Relaxed structures: Zr6W

In Zr6W, every W atom was replaced by Cr or Mo. Each began in the structure of Zr6W, and the atoms and the lattice relaxed within its symmetry.

Zr6Cr (R-3), relaxed in PBEsol (GPAW):
{"group": "R-3", "cell": {"a": 12.618, "c": 3.111}, "sites": [["Cr", "3a", 0, 0, 0], ["Zr", "18f", 0.0433, 0.82, 0.7284]]}

Zr6Mo (R-3), relaxed in PBEsol (GPAW):
{"group": "R-3", "cell": {"a": 12.817, "c": 3.089}, "sites": [["Mo", "3a", 0, 0, 0], ["Zr", "18f", 0.0434, 0.8177, 0.7242]]}
